Crystal record: Y2ScInN4 (Cccm)

This crystal was built from Y2ScInN4 (I-4m2; itself made from ScN by substitution) by rearranging the Sc and Y atoms into a pattern of space group Cccm.

How was it computed?
The geometry is from r2SCAN (VASP, 520 eV cutoff) under symmetry constraints. Values from PBE (VASP) and the machine-learned potential PET-OMat-S+D3(BJ) follow a separate relaxation.

Computing times, on virtual CPUs of a shared server
Method | k-points | One run
r2SCAN (VASP) | 5×5×4 | 3.3 min on 8 CPUs
PBE (VASP) | 5×5×4 | 3.1 min on 4 CPUs
PET-OMat-S+D3(BJ) | n/a | under 1 s on 1 CPU
One run is the wall time to compute the 16-atom cell from scratch, at fixed geometry with those k-points, plus any analysis of its bands, orbitals and charges, which differs between methods.

Where are the atoms?
The crystal is orthorhombic (Cccm). Its primitive cell in POSCAR format:
Y2ScInN4
1.0
-2.3811 -2.3811 -4.7249
2.3811 2.3811 -4.7249
4.7652 -4.7652 0
N Sc Y In
8 2 4 2
Direct
0.266 0.266 0
0.7539 0.7539 0.5
0.7507 0.2685 0.75
0.2685 0.7507 0.25
0.7539 0.7539 0
0.266 0.266 0.5
0.2692 0.7514 0.75
0.7514 0.2692 0.25
0.5099 0.5099 0
0.5099 0.5099 0.5
0.0099 0.0099 0.5
0.0099 0.0099 0
0.5099 0.0099 0.75
0.0099 0.5099 0.25
0.0099 0.5099 0.75
0.5099 0.0099 0.25

What is known of its stability?
At 0 K, PET-OMat-S+D3(BJ) finds no imaginary vibration at the zone centre.

What does the calculation predict?
Property | r2SCAN | PBE | PET-OMat-S+D3(BJ)
Band gap (eV) | 1.21 | 0.81 | n/a
Formation energy (eV/atom) | −1.507 | −1.219 | −1.423
Volume per atom (Å³) | 13.40 | 13.56 | 13.23
Bulk modulus (GPa) | n/a | n/a | 166
Harmonic-mean electron mass (m_e) | 0.339 | 0.311 | n/a

In r2SCAN the gap is nearly direct in this ordered cell; the valence edge is mainly N p; the conduction edge is mainly Y d and Sc d.